Relaxed structures: PbSnSSe

Films of PbSnSSe with (11-20) faces were cut to different thicknesses. Each has the bulk's composition, and bare surfaces. The in-plane lattice was held at the bulk's, and all atoms relaxed.

The (11-20) surface of PbSnSSe (R3m), 10.7 Å film, relaxed in PBE:
20
Lattice="7.4261 -0.0002 0 -2.4494 6.9695 0 0 0 21.5296" pbc="T T F"
Pb 1.485 1.68 6.565
Se 6.028 3.504 6.557
Sn 3.864 5.026 6.632
S 3.622 0.159 6.707
Se 7.367 0.003 8.48
Sn 4.894 1.71 8.504
S 2.533 3.518 8.504
Pb 0.087 5.246 8.559
S 3.505 0.14 10.765
Pb 1.394 1.688 10.765
Se 5.973 3.62 10.765
Sn 3.824 5.128 10.765
Se 7.367 0.003 13.05
Sn 4.894 1.71 13.026
S 2.533 3.518 13.025
Pb 0.087 5.246 12.971
S 3.622 0.159 14.823
Sn 3.864 5.026 14.898
Pb 1.485 1.68 14.964
Se 6.028 3.504 14.972

The (11-20) surface of PbSnSSe (R3m), 12.8 Å film, relaxed in PBE:
24
Lattice="7.4261 -0.0002 0 -2.4494 6.9695 0 0 0 23.662" pbc="T T F"
Pb 1.449 1.653 6.355
Sn 3.812 5.101 6.446
Se 6.097 3.486 6.468
S 3.701 0.088 6.628
S 2.497 3.516 8.139
Se 7.37 0.013 8.227
Sn 4.934 1.716 8.317
Pb 0.098 5.194 8.37
Pb 1.319 1.741 10.788
Sn 3.674 5.205 10.907
S 3.651 0.087 11.014
Se 6.07 3.561 10.952
S 2.427 3.572 12.648
Se 7.294 0.076 12.71
Sn 4.899 1.72 12.755
Pb 0.095 5.226 12.874
Pb 1.323 1.709 15.292
Sn 3.709 5.201 15.345
Se 6.146 3.498 15.435
S 3.722 0.032 15.523
S 2.477 3.572 17.034
Se 7.321 0.001 17.194
Sn 5.037 1.616 17.216
Pb 0.224 5.138 17.307
